Relaxed structures: In5AlSb6

In In5AlSb6, a fraction x of the In atoms was replaced by Ga. Every composition used one cell of 12 atoms with 5 of these sites, and the atoms and the lattice relaxed.

Ga5AlSb6 (Pm), relaxed in LDA (VASP):
{"group": "Pm", "cell": {"a": 7.417, "b": 4.306, "c": 10.494, "beta": 90.16}, "sites": [["Al", "1b", 0.8328, 0.5, 0.6666], ["Ga", "1a", 0.0005, 0, 0.0013], ["Ga", "1a", 0.3332, 0, 0.6664], ["Ga", "1a", 0.6659, 0, 0.3319], ["Ga", "1b", 0.1672, 0.5, 0.3334], ["Ga", "1b", 0.4994, 0.5, 0.9998], ["Sb", "1a", 0.0007, 0, 0.2509], ["Sb", "1a", 0.3334, 0, 0.9165], ["Sb", "1a", 0.665, 0, 0.582], ["Sb", "1b", 0.1685, 0.5, 0.5831], ["Sb", "1b", 0.4997, 0.5, 0.2492], ["Sb", "1b", 0.8337, 0.5, 0.9188]]}
